Crystal record: MnSnAl (P42/mmc)

MnSnAl was derived from MnGaAl (P42/mmc) by replacing Ga by Sn.

Our DFT code relaxed the cell in PBEsol, with our DFT code's soft PAW datasets, plane waves to 420 eV, Gaussian smearing of 0.1 eV. A copy was also relaxed with the hybrid HSE06 (our DFT code) and the machine-learned potential SevenNet-l3i5.

Computing times, on virtual CPUs of a shared AMD EPYC server
Method | k-points | One run
PBEsol (our DFT code) | 9×9×7 | 47 s on 1 CPU
v2-sregTM (VASP) | 9×9×7 | not given
r2SCAN (our DFT code) | 9×9×7 | 51 s on 1 CPU
HSE12s (our DFT code) | 7×7×6 | 53 s on 8 CPUs
HSE06 (our DFT code) | 7×7×6 | 50 s on 8 CPUs
SevenNet-l3i5 | n/a | under 1 s on 1 CPU
PBEsol+DMFT (w2dynamics) | 10×10×8 | not given
One run is the wall time to compute the 6-atom cell from scratch, at fixed geometry with those k-points, plus any analysis of its bands, orbitals and charges, which differs between methods. DMFT's k-points and times are for primitive cells, which can have fewer atoms, and one run covers its bands and all the iterations of its loop.

The formation energy's elemental references include antiferromagnetic fcc Mn. HSE06 tends to make a metal's bands too wide and its moments too large, so a GGA is often nearer to measurement. The density of states is a broadened average over interpolated bands, and can be 20% or more from the value at the Fermi level itself. Bulk MnSnAl was computed with parallel spins. At its relaxed geometry under PBEsol, the lower of two antiparallel starts ends within 15 meV per magnetic atom, so the true order is left open.

The crystal is tetragonal (P42/mmc). Its primitive cell in extended XYZ format, in Å:
6
Lattice="4.3724 0 0 0 4.3724 0 0 0 5.5321" pbc="T T T"
Al 0 2.186 2.766
Al 2.186 0 0
Mn 0 0 1.383
Mn 0 0 4.149
Sn 0 2.186 0
Sn 2.186 0 2.766

Property | Method and value
Formation energy (eV/atom) | PBEsol gives −0.036, SevenNet-l3i5 gives −0.092
Spin moment per atom (μB) | PBEsol gives 0.52, HSE06 gives 1.23
Volume per atom (Å³) | PBEsol gives 17.63, SevenNet-l3i5 gives 18.37
Bulk modulus (GPa) | PBEsol gives 95, SevenNet-l3i5 gives 78
Density of states at E_F (states/eV per atom) | PBEsol gives 0.68, HSE06 gives 0.34

It has no band gap in PBEsol, and the states at the Fermi level are mainly Mn d. It has none in HSE12s or HSE06 either. Dynamical mean-field theory (PBEsol+DMFT in w2dynamics; U = 6 eV and J = 0.76 eV on Mn d) describes the paramagnet at 600 K. Such results depend on U and J. The paramagnet is a metal whose quasiparticles are damped, so its mass enhancement is rough. It has a mass enhancement of 3.4 and unscreened d moments of up to 1.5 μB.

At 0 K, PBEsol finds no imaginary vibration at the zone centre, though the hybrid HSE12s in our DFT code finds it unstable, with imaginary vibration at the zone centre (down to 55i cm⁻¹).